Relaxed structures: Hf2TiC3

In Hf2TiC3, every Ti atom was replaced by Zr or Ta. Each began in the structure of Hf2TiC3, and the atoms and the lattice relaxed within its symmetry.

Hf2ZrC3 (P-3m1), held on the lattice of Hf2TiC3, relaxed in PBE (VASP):
{"group": "P-3m1", "cell": {"a": 3.224, "c": 7.857}, "sites": [["C", "1b", 0, 0, 0.5], ["C", "2d", "1/3", "2/3", 0.8304], ["Hf", "2d", "1/3", "2/3", 0.3345], ["Zr", "1a", 0, 0, 0]]}

Hf2ZrC3 (P-3m1), held on the lattice of Hf2TiC3, relaxed in r2SCAN (our DFT code):
{"group": "P-3m1", "cell": {"a": 3.218, "c": 7.846}, "sites": [["C", "1b", 0, 0, 0.5], ["C", "2d", "1/3", "2/3", 0.8301], ["Hf", "2d", "1/3", "2/3", 0.3346], ["Zr", "1a", 0, 0, 0]]}
